Computed properties of SnPtSSe3 (Pm)

The starting structure is that of PtSe2 (P-3m1), with 1/2 of the Pt replaced by Sn and 1/4 of the Se replaced by S in one ordered arrangement.

We optimised the atoms and lattice with plane-wave rev-vdW-DF2 in VASP, keeping the symmetry. We then ran the hybrid HSE06@PBE (GPAW) and GLLB-SC (GPAW) on the result.

Computing times, on virtual CPUs of a shared server
Method | k-points | One run
rev-vdW-DF2 (VASP) | 4×7×3 | not given
GLLB-SC (GPAW) | 4×7×3 | 2.8 min on 2 CPUs
HSE06@PBE (GPAW) | 2×4×1 | 1.7 min on 2 CPUs
One run is the wall time to compute the 12-atom cell from scratch, at fixed geometry with those k-points, plus any analysis of its bands, orbitals and charges, which differs between methods.

Spin-orbit coupling is left out of the properties listed below, though the crystal holds Pt. The formation energy's elemental references include the S8 molecule.

Monoclinic, Pm (No. 6), with a = 6.519 Å, b = 3.782 Å, c = 11.078 Å, β = 91.2°
S 1a (0.363, 0, 0.1130), 1b (0.809, 1/2, 0.6273)
Se 1b (0.181, 1/2, 0.3665), 1b (0.184, 1/2, 0.8620), 1a (0.354, 0, 0.6282), 1a (0.637, 0, 0.3752), 1b (0.820, 1/2, 0.1403), 1a (0.649, 0, 0.8774)
Sn 1a (0.010, 0, 0.0040), 1a (0.992, 0, 0.5039)
Pt 1b (0.502, 1/2, 0.0002), 1b (0.498, 1/2, 0.5021)

Property | Method and value
Band gap (eV) | rev-vdW-DF2 gives 0.16, HSE06@PBE gives 0.58, GLLB-SC gives 0.41
Formation energy (eV/atom) | rev-vdW-DF2 gives −0.406
Volume per atom (Å³) | rev-vdW-DF2 gives 22.76
Harmonic-mean hole mass (m_e) | GLLB-SC gives 0.30